Computed properties of Sc8Si4TeSe3 (R-3m)

This crystal was derived from Sc2SiTe (R-3m) by replacing 75% of the Te by Se in an ordered pattern.

The geometry is from r2SCAN (our DFT code, 500 eV cutoff) under symmetry constraints. Values from PBEsol (our DFT code) and the machine-learned potential PET-OMat-S follow a separate relaxation.

Computing times, on virtual CPUs of a shared AMD EPYC server
Method | k-points | One run
r2SCAN (our DFT code) | 5×5×5 | 90 s on 1 CPU
r2SCAN (VASP) | 5×5×5 | not given
PBEsol (our DFT code) | 5×5×5 | 48 s on 1 CPU
r2SCAN+SOC (our DFT code) | 5×5×5 | 72 s on 4 CPUs
HSE06 (our DFT code) | 5×5×5 | 1.9 min on 8 CPUs
PET-OMat-S | n/a | under 1 s on 1 CPU
One run is the wall time to compute the 16-atom cell from scratch, at fixed geometry with those k-points, plus any analysis of its bands, orbitals and charges, which differs between methods.

Formation energy (eV/atom): r2SCAN gives −1.263, PBEsol gives −1.150, PET-OMat-S gives −1.100
Volume per atom (Å³): r2SCAN gives 21.30, PBEsol gives 20.40, PET-OMat-S gives 21.32
Bulk modulus (GPa): PBEsol gives 80, PET-OMat-S gives 71
Shear modulus (GPa): PBEsol gives 42, PET-OMat-S gives 41
Debye temperature from elasticity (K): PBEsol gives 382, PET-OMat-S gives 377

It has no band gap in r2SCAN. It has none in HSE06 either.

At 0 K, PBEsol finds no imaginary vibration at the zone centre. Its r2SCAN energy of mixing from Sc2SiTe and Sc2SiSe in the R-3m structure is +13 meV/atom.

data_Sc8Si4TeSe3
_symmetry_space_group_name_H-M 'R-3m'
_symmetry_Int_Tables_number 166
_cell_length_a 7.78
_cell_length_b 7.78
_cell_length_c 19.508
_cell_angle_alpha 90
_cell_angle_beta 90
_cell_angle_gamma 120
loop_
_atom_site_label
_atom_site_fract_x
_atom_site_fract_y
_atom_site_fract_z
Si1 0 0 0
Si2 0 0.5 0
Sc1 0 0 0.2551
Sc2 0.1631 0.3261 0.0765
Se1 0 0.5 0.5
Te1 0 0 0.5